Relaxed structures: HfZrO4

In HfZrO4, every Zr atom was replaced by Ti or Sn. Each began in the structure of HfZrO4, and the atoms and the lattice relaxed within its symmetry.

HfTiO4 (P-4m2), held on the lattice of HfZrO4, relaxed in PBEsol:
{"group": "P-4m2", "cell": {"a": 3.576, "c": 5.172}, "sites": [["Hf", "1a", 0, 0, 0], ["O", "2g", 0, 0.5, 0.185], ["O", "2g", 0, 0.5, 0.6658], ["Ti", "1c", 0.5, 0.5, 0.5]]}
